Computed properties of La2PbSnSe6 (I4/m)

This crystal was modelled from La2PbGeO6 (I4/m; itself made from LaAlO3 by substitution) by replacing Ge by Sn, then replacing O by Se.

We optimised the atoms and lattice with plane-wave PBE in VASP, keeping the symmetry. For comparison we relaxed it with the machine-learned potential MACE-MPA-0.

Computing times, on virtual CPUs of a shared server
Method | k-points | One run
PBE (VASP) | 6×6×6 | 3 min on 4 CPUs
MACE-MPA-0 | n/a | under 1 s on 1 CPU
One run is the wall time to compute the 10-atom cell from scratch, at fixed geometry with those k-points, plus any analysis of its bands, orbitals and charges, which differs between methods.

A machine-learned potential finds that this structure, once disturbed, distorts and gains at least 176 meV per atom. Spin-orbit coupling is left out of the properties listed below, though the crystal holds Pb.

data_La2PbSnSe6
_symmetry_space_group_name_H-M 'I4/m'
_symmetry_Int_Tables_number 87
_cell_length_a 7.428
_cell_length_b 7.428
_cell_length_c 10.835
_cell_angle_alpha 90
_cell_angle_beta 90
_cell_angle_gamma 90
loop_
_atom_site_label
_atom_site_fract_x
_atom_site_fract_y
_atom_site_fract_z
Se1 0.1643 0.3635 0
Se2 0 0 0.2581
Sn1 0 0 0.5
La1 0 0.5 0.25
Pb1 0 0 0

At 0 K, MACE-MPA-0 finds it unstable, with imaginary vibration at the zone centre (down to 96i cm⁻¹).

Property | Method and value
Band gap (eV) | PBE gives 0.05
Formation energy (eV/atom) | PBE gives −0.948, MACE-MPA-0 gives −0.942
Volume per atom (Å³) | PBE gives 29.89, MACE-MPA-0 gives 29.44